Relaxed structures: Li2S

Biaxial strain was applied to Li2S in the (110) plane. Positive strain is tensile. The atoms and the rest of the lattice relaxed, so that the only stress is the imposed one.

Li2S (Fm-3m), relaxed in rev-vdW-DF2 (VASP):
{"group": "Fm-3m", "cell": {"a": 5.695}, "sites": [["Li", "8c", 0.25, 0.25, 0.25], ["S", "4a", 0, 0, 0]]}

Li2S (Fm-3m), -1.5% biaxial strain in the (110) plane, relaxed in PBEsol (Quantum ESPRESSO) (doubtful):
{"group": "Immm", "cell": {"a": 3.936, "b": 4.023, "c": 5.566}, "sites": [["Li", "4j", 0, 0.5, 0.2485], ["S", "2a", 0, 0, 0]]}

Li2S (Fm-3m), +1.5% biaxial strain in the (110) plane, relaxed in PBEsol (Quantum ESPRESSO) (doubtful):
{"group": "Immm", "cell": {"a": 3.97, "b": 4.056, "c": 5.736}, "sites": [["Li", "4j", 0, 0.5, 0.2488], ["S", "2a", 0, 0, 0]]}

Li2S (Fm-3m), +3% biaxial strain in the (110) plane, relaxed in PBEsol (Quantum ESPRESSO) (doubtful):
{"group": "Immm", "cell": {"a": 3.945, "b": 4.116, "c": 5.82}, "sites": [["Li", "4j", 0, 0.5, 0.2479], ["S", "2a", 0, 0, 0]]}

Li2S (Fm-3m), +3% biaxial strain in the (110) plane, relaxed in rev-vdW-DF2 (VASP):
{"group": "Immm", "cell": {"a": 3.977, "b": 4.148, "c": 5.866}, "sites": [["Li", "4j", 0, 0.5, 0.248], ["S", "2a", 0, 0, 0]]}

Li2S (Fm-3m), +3% biaxial strain in the (110) plane, other dimensions held, relaxed in PBEsol (Quantum ESPRESSO) (doubtful):
{"group": "Immm", "cell": {"a": 3.996, "b": 4.116, "c": 5.82}, "sites": [["Li", "4j", 0, 0.5, 0.2487], ["S", "2a", 0, 0, 0]]}
